Relaxed structures: NbAsP

In NbAsP, every Nb atom was replaced by V or Mo. Each began in the structure of NbAsP, and the atoms and the lattice relaxed within its symmetry.

NbAsP (C2/m), relaxed in r2SCAN (VASP):
{"group": "C2/m", "cell": {"a": 9.089, "b": 3.343, "c": 7.729, "beta": 118.35}, "sites": [["As", "4i", 0.1419, 0, 0.5286], ["Nb", "4i", 0.1546, 0, 0.1893], ["P", "4i", 0.0951, 0.5, 0.9009]]}

NbAsP (C2/m), relaxed in PBEsol (VASP):
{"group": "C2/m", "cell": {"a": 9.048, "b": 3.293, "c": 7.668, "beta": 118.26}, "sites": [["As", "4i", 0.1425, 0, 0.5287], ["Nb", "4i", 0.1541, 0, 0.1886], ["P", "4i", 0.0957, 0.5, 0.8986]]}

NbAsP (C2/m), relaxed in SOGGA (VASP):
{"group": "C2/m", "cell": {"a": 9.019, "b": 3.27, "c": 7.641, "beta": 118.25}, "sites": [["As", "4i", 0.1423, 0, 0.5284], ["Nb", "4i", 0.154, 0, 0.1885], ["P", "4i", 0.0961, 0.5, 0.898]]}

NbAsP (C2/m), relaxed in LDA (GPAW):
{"group": "C2/m", "cell": {"a": 8.993, "b": 3.275, "c": 7.616, "beta": 118.3}, "sites": [["As", "4i", 0.1424, 0, 0.529], ["Nb", "4i", 0.1542, 0, 0.1888], ["P", "4i", 0.0957, 0.5, 0.8983]]}

NbAsP (C2/m), relaxed in r2SCAN0 (VASP):
{"group": "C2/m", "cell": {"a": 9.019, "b": 3.312, "c": 7.654, "beta": 118.42}, "sites": [["As", "4i", 0.141, 0, 0.5282], ["Nb", "4i", 0.155, 0, 0.19], ["P", "4i", 0.0948, 0.5, 0.9001]]}

NbAsP (C2/m), relaxed in WC (SIESTA):
{"group": "C2/m", "cell": {"a": 9.11, "b": 3.314, "c": 7.699, "beta": 118.29}, "sites": [["As", "4i", 0.1426, 0, 0.5291], ["Nb", "4i", 0.154, 0, 0.1883], ["P", "4i", 0.0956, 0.5, 0.8982]]}

VAsP (C2/m), relaxed in PBEsol (VASP):
{"group": "C2/m", "cell": {"a": 8.701, "b": 3.154, "c": 7.28, "beta": 118.85}, "sites": [["As", "4i", 0.1486, 0, 0.5369], ["P", "4i", 0.1007, 0.5, 0.9031], ["V", "4i", 0.1499, 0, 0.1863]]}

VAsP (C2/m), relaxed in SOGGA (VASP):
{"group": "C2/m", "cell": {"a": 8.671, "b": 3.131, "c": 7.25, "beta": 118.83}, "sites": [["As", "4i", 0.1483, 0, 0.5367], ["P", "4i", 0.1013, 0.5, 0.9025], ["V", "4i", 0.1497, 0, 0.1863]]}

VAsP (C2/m), relaxed in LDA (GPAW):
{"group": "C2/m", "cell": {"a": 8.647, "b": 3.137, "c": 7.234, "beta": 118.88}, "sites": [["As", "4i", 0.1487, 0, 0.5371], ["P", "4i", 0.1006, 0.5, 0.903], ["V", "4i", 0.15, 0, 0.1866]]}

VAsP (C2/m), relaxed in r2SCAN0 (VASP):
{"group": "C2/m", "cell": {"a": 8.628, "b": 3.16, "c": 7.235, "beta": 118.92}, "sites": [["As", "4i", 0.1482, 0, 0.5363], ["P", "4i", 0.0989, 0.5, 0.9037], ["V", "4i", 0.1508, 0, 0.1876]]}

VAsP (C2/m), relaxed in WC (SIESTA):
{"group": "C2/m", "cell": {"a": 8.778, "b": 3.178, "c": 7.328, "beta": 118.9}, "sites": [["As", "4i", 0.1485, 0, 0.5367], ["P", "4i", 0.1003, 0.5, 0.9026], ["V", "4i", 0.1497, 0, 0.1861]]}

MoAsP (C2/m), relaxed in r2SCAN (VASP):
{"group": "C2/m", "cell": {"a": 8.777, "b": 3.252, "c": 7.597, "beta": 118.08}, "sites": [["As", "4i", 0.1467, 0, 0.5338], ["Mo", "4i", 0.1498, 0, 0.1936], ["P", "4i", 0.0995, 0.5, 0.9042]]}

MoAsP (C2/m), relaxed in PBEsol (VASP):
{"group": "C2/m", "cell": {"a": 8.749, "b": 3.204, "c": 7.545, "beta": 117.89}, "sites": [["As", "4i", 0.1471, 0, 0.5348], ["Mo", "4i", 0.1487, 0, 0.1928], ["P", "4i", 0.1016, 0.5, 0.903]]}

MoAsP (C2/m), relaxed in SOGGA (VASP):
{"group": "C2/m", "cell": {"a": 8.716, "b": 3.18, "c": 7.522, "beta": 117.89}, "sites": [["As", "4i", 0.1468, 0, 0.5345], ["Mo", "4i", 0.1486, 0, 0.1929], ["P", "4i", 0.1027, 0.5, 0.9031]]}

MoAsP (C2/m), relaxed in LDA (GPAW):
{"group": "C2/m", "cell": {"a": 8.695, "b": 3.188, "c": 7.498, "beta": 117.95}, "sites": [["As", "4i", 0.1471, 0, 0.5349], ["Mo", "4i", 0.1489, 0, 0.1931], ["P", "4i", 0.1017, 0.5, 0.903]]}

MoAsP (C2/m), relaxed in WC (SIESTA):
{"group": "C2/m", "cell": {"a": 8.814, "b": 3.231, "c": 7.575, "beta": 117.85}, "sites": [["As", "4i", 0.1472, 0, 0.5352], ["Mo", "4i", 0.1482, 0, 0.1919], ["P", "4i", 0.1011, 0.5, 0.9021]]}

VAsP (C2/m), held on the lattice of NbAsP, relaxed in r2SCAN (VASP):
{"group": "C2/m", "cell": {"a": 9.088, "b": 3.343, "c": 7.729, "beta": 118.36}, "sites": [["As", "4i", 0.1522, 0, 0.5374], ["P", "4i", 0.0988, 0.5, 0.9143], ["V", "4i", 0.1481, 0, 0.1848]]}

VAsP (C2/m), held on the lattice of NbAsP, relaxed in PBEsol (VASP):
{"group": "C2/m", "cell": {"a": 9.047, "b": 3.293, "c": 7.669, "beta": 118.28}, "sites": [["As", "4i", 0.152, 0, 0.5382], ["P", "4i", 0.1002, 0.5, 0.9126], ["V", "4i", 0.1478, 0, 0.1849]]}

VAsP (C2/m), held on the lattice of NbAsP, relaxed in SOGGA (VASP):
{"group": "C2/m", "cell": {"a": 9.018, "b": 3.271, "c": 7.644, "beta": 118.27}, "sites": [["As", "4i", 0.1516, 0, 0.5379], ["P", "4i", 0.101, 0.5, 0.9123], ["V", "4i", 0.1479, 0, 0.1852]]}

VAsP (C2/m), held on the lattice of NbAsP, relaxed in LDA (GPAW):
{"group": "C2/m", "cell": {"a": 8.993, "b": 3.275, "c": 7.619, "beta": 118.32}, "sites": [["As", "4i", 0.1521, 0, 0.5385], ["P", "4i", 0.1002, 0.5, 0.9125], ["V", "4i", 0.148, 0, 0.1853]]}

VAsP (C2/m), held on the lattice of NbAsP, relaxed in WC (SIESTA):
{"group": "C2/m", "cell": {"a": 9.111, "b": 3.314, "c": 7.698, "beta": 118.31}, "sites": [["As", "4i", 0.1518, 0, 0.5384], ["P", "4i", 0.0999, 0.5, 0.9112], ["V", "4i", 0.1476, 0, 0.1844]]}
